YBO3 (R-3c)

YBO3 was built from YAlO3 (Pm-3m; itself made from LaAlO3 by substitution) by relaxing it anew from a structure of space group R-3c, then replacing Al by B.

The geometry is from PBE (Quantum ESPRESSO, 80 Ry cutoff) under symmetry constraints. Values from the machine-learned potential SevenNet-0 follow a separate relaxation.

Computing times, on virtual CPUs of a shared server
Method | k-points | One run
PBE (Quantum ESPRESSO) | 7×7×7 | 1.7 min on 4 CPUs
SevenNet-0 | n/a | under 1 s on 1 CPU
One run is the wall time to compute the 10-atom cell from scratch, at fixed geometry with those k-points, plus any analysis of its bands, orbitals and charges, which differs between methods.

A machine-learned potential finds that this structure, once disturbed, distorts and gains at least 666 meV per atom.

data_YBO3
_symmetry_space_group_name_H-M 'R-3c'
_symmetry_Int_Tables_number 167
_cell_length_a 4.955
_cell_length_b 4.955
_cell_length_c 11.989
_cell_angle_alpha 90
_cell_angle_beta 90
_cell_angle_gamma 120
loop_
_atom_site_label
_atom_site_fract_x
_atom_site_fract_y
_atom_site_fract_z
O1 0 0.5388 0.25
B1 0 0 0
Y1 0 0 0.25

B has 6 O at 1.76 Å.

At 0 K, SevenNet-0 finds it unstable, with imaginary vibration at the zone centre (down to 740i cm⁻¹).

Property | Method and value
Band gap (eV) | PBE gives 3.39
Formation energy (eV/atom) | PBE gives −2.238, SevenNet-0 gives −2.289
Volume per atom (Å³) | PBE gives 8.50, SevenNet-0 gives 8.66
Harmonic-mean electron mass (m_e) | PBE gives 0.767

In PBE the gap is indirect; the valence edge is mainly O p; the conduction edge is mainly B s.